Relaxed structures: ScPdSb

In ScPdSb, a fraction x of the Pd atoms was replaced by Pt. Every composition used one cell of 12 atoms with 4 of these sites, and the atoms and the lattice relaxed.

ScPdSb (F-43m), relaxed in PW91 (VASP):
{"group": "F-43m", "cell": {"a": 6.383}, "sites": [["Pd", "4d", 0.25, 0.25, 0.75], ["Sb", "4a", 0, 0, 0], ["Sc", "4b", 0, 0, 0.5]]}

Sc4Pd3PtSb4 (P-43m), relaxed in r2SCAN (our DFT code):
{"group": "P-43m", "cell": {"a": 6.345}, "sites": [["Pd", "3c", 0, 0.5, 0.5], ["Pt", "1a", 0, 0, 0], ["Sb", "4e", 0.251, 0.251, 0.251], ["Sc", "4e", 0.2491, 0.2491, 0.7509]]}

Sc2PdPtSb2 (P-4m2), relaxed in PBEsol (our DFT code):
{"group": "P-4m2", "cell": {"a": 4.456, "c": 6.303}, "sites": [["Pd", "1d", 0, 0, 0.5], ["Pt", "1b", 0.5, 0.5, 0], ["Sb", "2g", 0, 0.5, 0.2523], ["Sc", "2g", 0, 0.5, 0.7515]]}

Sc2PdPtSb2 (P-4m2), relaxed in PW91 (VASP):
{"group": "P-4m2", "cell": {"a": 4.52, "c": 6.393}, "sites": [["Pd", "1d", 0, 0, 0.5], ["Pt", "1b", 0.5, 0.5, 0], ["Sb", "2g", 0, 0.5, 0.2525], ["Sc", "2g", 0, 0.5, 0.7521]]}

Sc2PdPtSb2 (P-4m2), relaxed in r2SCAN (our DFT code):
{"group": "P-4m2", "cell": {"a": 4.488, "c": 6.349}, "sites": [["Pd", "1d", 0, 0, 0.5], ["Pt", "1b", 0.5, 0.5, 0], ["Sb", "2g", 0, 0.5, 0.2519], ["Sc", "2g", 0, 0.5, 0.7517]]}

Sc4PdPt3Sb4 (P-43m), relaxed in r2SCAN (our DFT code):
{"group": "P-43m", "cell": {"a": 6.35}, "sites": [["Pd", "1a", 0, 0, 0], ["Pt", "3c", 0, 0.5, 0.5], ["Sb", "4e", 0.2491, 0.2491, 0.2491], ["Sc", "4e", 0.2508, 0.2508, 0.7492]]}
